Crystal record: Sn2Cd3STe4 (R3m)

Sn2Cd3STe4 was modelled from Mg2Cd3STe4 (R3m; itself made from Cd5STe4 by substitution) by replacing Mg by Sn.

We optimised the atoms and lattice with plane-wave HSE06 in our DFT code, keeping the symmetry. We then ran G0W0@r2SCAN (VASP) on the result. For comparison we relaxed it with r2SCAN (our DFT code).

Computing times, on virtual CPUs of a shared AMD EPYC server
Method | k-points | One run
HSE06 (our DFT code) | 4×4×4 | 2.1 min on 4 CPUs
r2SCAN (our DFT code) | 6×6×6 | 2.2 min on 1 CPU
rMS-RPBEl (VASP) | 6×6×6 | not given
DSH (our DFT code) | 3×3×3 | 1.7 min on 2 CPUs
G0W0@r2SCAN (VASP) | 3×3×3 | not given
One run is the wall time to compute the 10-atom cell from scratch, at fixed geometry with those k-points, plus any analysis of its bands, orbitals and charges, which differs between methods. One run of DSH (our DFT code) leaves out the run for its permittivity. Semilocal runs correct the energies, forces and stresses of HSE06 (our DFT code) for a coarse k-mesh, and a single run's time leaves them out.

A machine-learned potential finds that this structure, once disturbed, distorts and gains at least 39 meV per atom. The G0W0@r2SCAN k-mesh misses a band edge, which was reached by a step of 0.16 eV along the r2SCAN bands. Spin-orbit coupling is left out of the properties listed below, though the crystal holds Te. The formation energy's elemental references include the S8 molecule. The HSE06 k-mesh is coarse, which can put its gap about 0.05 eV off.

The crystal is trigonal (R3m). Its primitive cell in fractional coordinates:
a, b, c = 4.715, 4.715, 18.748 Å; α, β, γ = 90°, 97.22°, 120°
Sn 0.2187 0.6093 0.828
Sn 0.7924 0.3962 0.1886
S 0.8816 0.9408 0.8223
Cd 0.9743 0.9871 0.9614
Cd 0.4145 0.2072 0.6217
Cd 0.6136 0.8068 0.4204
Te 0.1112 0.5556 0.6668
Te 0.3106 0.1553 0.4659
Te 0.5094 0.7547 0.2642
Te 0.6737 0.3369 0.0106

Property | Method and value
Band gap (eV) | HSE06 gives 0.66, G0W0@r2SCAN gives 0.75, r2SCAN gives 0.42
Formation energy (eV/atom) | HSE06 gives −0.383, r2SCAN gives −0.373
Volume per atom (Å³) | HSE06 gives 35.72, r2SCAN gives 35.61
Harmonic-mean hole mass (m_e) | r2SCAN gives 0.47

In HSE06 the gap is indirect. AM05 in the program VASP disagrees on the band gap, giving 0.10 eV. mBJ in the program VASP has no result, as it failed a test of convergence.

At 0 K, HSE06 finds a vibration that is very soft or unstable.